Relaxed structures: Cd2HgZnSe4

One point defect at a time was put into Cd2HgZnSe4: Zn vacancy; Se vacancy (next to 1 Cd and 3 Hg). The perfect cell has 32 atoms. Its lattice was held, and the atoms relaxed.

Cd2HgZnSe4 (P3m1), relaxed in PBE (VASP):
{"group": "P3m1", "cell": {"a": 4.307, "c": 14.189}, "sites": [["Cd", "1a", 0, 0, 0.2503], ["Cd", "1c", "2/3", "1/3", 0.5066], ["Hg", "1c", "2/3", "1/3", 0.9894], ["Se", "1a", 0, 0, 0.0614], ["Se", "1a", 0, 0, 0.574], ["Se", "1c", "2/3", "1/3", 0.3179], ["Se", "1c", "2/3", "1/3", 0.7992], ["Zn", "1a", 0, 0, 0.7494]]}

A neutral Zn vacancy in Cd2HgZnSe4 (P3m1), 32-atom cell, relaxed in PBE (VASP):
{"group": "P3m1", "cell": {"a": 8.614, "c": 14.189}, "sites": [["Cd", "1a", 0, 0, 0.7519], ["Cd", "1b", "1/3", "2/3", 0.4874], ["Cd", "3d", 0.0012, 0.5006, 0.7481], ["Cd", "3d", 0.3153, 0.1577, 0.4909], ["Hg", "1b", "1/3", "2/3", 0.0162], ["Hg", "3d", 0.3364, 0.1682, 0.0182], ["Se", "1a", 0, 0, 0.4076], ["Se", "1a", 0, 0, 0.9416], ["Se", "1b", "1/3", "2/3", 0.204], ["Se", "1b", "1/3", "2/3", 0.6789], ["Se", "3d", 0.0005, 0.5003, 0.938], ["Se", "3d", 0.3318, 0.1659, 0.6816], ["Se", "3d", 0.3431, 0.1716, 0.2019], ["Se", "3d", 0.502, 0.004, 0.4269], ["Zn", "3d", 0.5049, 0.0097, 0.2505]]}

A neutral Se vacancy (next to 1 Cd and 3 Hg) in Cd2HgZnSe4 (P3m1), 32-atom cell, relaxed in PBE (VASP):
31
Lattice="8.6138 0 0 -4.3069 7.4597 0 0 0 14.1885" pbc="T T T"
Hg 0.018 5.294 0.15
Hg 1.021 1.261 0.305
Hg 4.347 4.356 0.313
Se 6.458 1.238 2.793
Se 2.111 1.23 2.851
Se -0.023 4.981 2.858
Se 4.279 4.963 2.908
Zn 4.368 0.007 3.525
Zn 2.111 3.706 3.534
Zn 6.439 3.663 3.546
Zn -0.058 0.107 3.627
Se 4.287 0.027 6.035
Se 8.599 0.001 6.141
Se 2.12 3.738 6.05
Se -2.147 3.764 6.054
Cd 2.167 1.272 7.024
Cd 6.416 1.285 6.983
Cd 4.286 4.933 7.002
Cd -0.004 5.019 7.008
Se 2.288 1.283 9.734
Se 6.394 1.398 9.69
Se 0.033 5.035 9.702
Se 4.275 4.969 9.716
Cd -0.004 0.098 10.01
Cd 2.111 3.757 10.766
Cd -2.122 3.896 10.759
Cd 0.11 7.432 10.845
Se -2.004 3.748 13.385
Se 2.052 3.658 13.416
Se 4.479 0.309 13.455
Hg 7.021 0.768 13.957
